Tetragonal Ba2Pd4AuSn3 from first principles

The starting structure is a calculated one from the Alexandria database (agm004526954).

Method
r2SCAN: meta-GGA DFT (our DFT code), gave the structure
MACE-MPA-0: machine-learned potential, relaxed for itself
HSE06: hybrid DFT (our DFT code), relaxed for itself
HISS: hybrid DFT (our DFT code), relaxed for itself

Computing times, on virtual CPUs of a shared AMD EPYC server
Method | k-points | One run
r2SCAN (our DFT code) | 6×6×3 | 94 s on 1 CPU
r2SCAN (VASP) | 6×6×3 | not given
r2SCAN+SOC (our DFT code) | 6×6×3 | 2.4 min on 2 CPUs
HSE06 (our DFT code) | 6×6×3 | 72 s on 6 CPUs
HISS (our DFT code) | 6×6×3 | 72 s on 6 CPUs
MACE-MPA-0 | n/a | under 1 s on 1 CPU
One run is the wall time to compute the 10-atom cell from scratch, at fixed geometry with those k-points, plus any analysis of its bands, orbitals and charges, which differs between methods.

HSE06 tends to make a metal's bands too wide and its moments too large, so a GGA is often nearer to measurement. HISS tends to make a metal's bands too wide and its moments too large, so a GGA is often nearer to measurement. HISS is a doubly range-separated hybrid on PBE, with exact exchange only at middle range. The density of states is a broadened average over interpolated bands, and can be 20% or more from the value at the Fermi level itself. The k-mesh alone can make changes of about 3% in the density of states, so its trend here is hardly resolved.

Properties
Method | Formation energy (eV/atom) | Density of states within 0.4 eV of E_F (states/eV per atom)
r2SCAN | −0.701 | 0.51
MACE-MPA-0 | −0.666 | n/a
HSE06 | −0.768 | 0.44
HISS | n/a | 0.42

Stability
At 0 K, PBEsol in our DFT code finds a vibration that is very soft or unstable.

Structure
{"space_group": "P-4m2 (No. 115)", "abc_angstrom": [4.731, 4.731, 10.774], "angles": [90, 90, 90], "sites": [["Pd", "1a", 0, 0, 0], ["Pd", "1b", 0.5, 0.5, 0], ["Pd", "2g", 0, 0.5, 0.367], ["Sn", "1d", 0, 0, 0.5], ["Sn", "2g", 0, 0.5, 0.1163], ["Ba", "2g", 0.5, 0, 0.2556], ["Au", "1c", 0.5, 0.5, 0.5]]}